Computed properties of Fe3Ga2SiGe3 (Cmcm)

Fe3Ga2SiGe3 was derived from Fe3Al2Si4 (Cmcm) by replacing Al by Ga, then replacing 75% of the Si by Ge in an ordered pattern.

Structure relaxed by r2SCAN in our DFT code. Also run on that structure: the hybrid HSE06 (our DFT code). Relaxed separately: PBEsol (our DFT code).

Computing times, on virtual CPUs of a shared AMD EPYC server
Method | k-points | One run
r2SCAN (our DFT code) | 9×9×3 | 1.8 min on 2 CPUs
r2SCAN (VASP) | 9×9×3 | not given
PBEsol (our DFT code) | 9×9×3 | 1.8 min on 1 CPU
HSE06 (our DFT code) | 9×9×3 | 55 s on 16 CPUs
One run is the wall time to compute the 18-atom cell from scratch, at fixed geometry with those k-points, plus any analysis of its bands, orbitals and charges, which differs between methods.

The properties listed below are for a state with no moment on Fe. HSE06 tends to make a metal's bands too wide and its moments too large, so a GGA is often nearer to measurement. The density of states is a broadened average over interpolated bands, and can be 20% or more from the value at the Fermi level itself.

Method | Formation energy (eV/atom) | Volume per atom (Å³) | Density of states within 0.4 eV of E_F (states/eV per atom)
r2SCAN | 0.080 | 13.20 | 0.40
HSE06 | n/a | n/a | 0.17
PBEsol | −0.227 | 13.11 | 0.44

It has no band gap in r2SCAN, and the states at the Fermi level are mainly Fe d. It has none in HSE06 either.

At 0 K, the machine-learned potential SevenNet-0 finds no imaginary vibration in a supercell of 72 atoms. In r2SCAN it is unstable against its elements.

The crystal is orthorhombic (Cmcm). Its primitive cell in POSCAR format:
Fe3Ga2SiGe3
1.0
1.8349 -6.2152 0
1.8349 6.2152 0
0 0 10.4158
Ga Si Ge Fe
4 2 6 6
Direct
0.5535 0.4465 0.6073
0.4465 0.5535 0.3927
0.4465 0.5535 0.1073
0.5535 0.4465 0.8927
0.2416 0.7584 0.25
0.7584 0.2416 0.75
0.0469 0.9531 0.25
0.9531 0.0469 0.75
0.8229 0.1771 0.0165
0.1771 0.8229 0.9835
0.1771 0.8229 0.5165
0.8229 0.1771 0.4835
0.8506 0.1494 0.25
0.1494 0.8506 0.75
0.6511 0.3489 0.1292
0.3489 0.6511 0.8708
0.3489 0.6511 0.6292
0.6511 0.3489 0.3708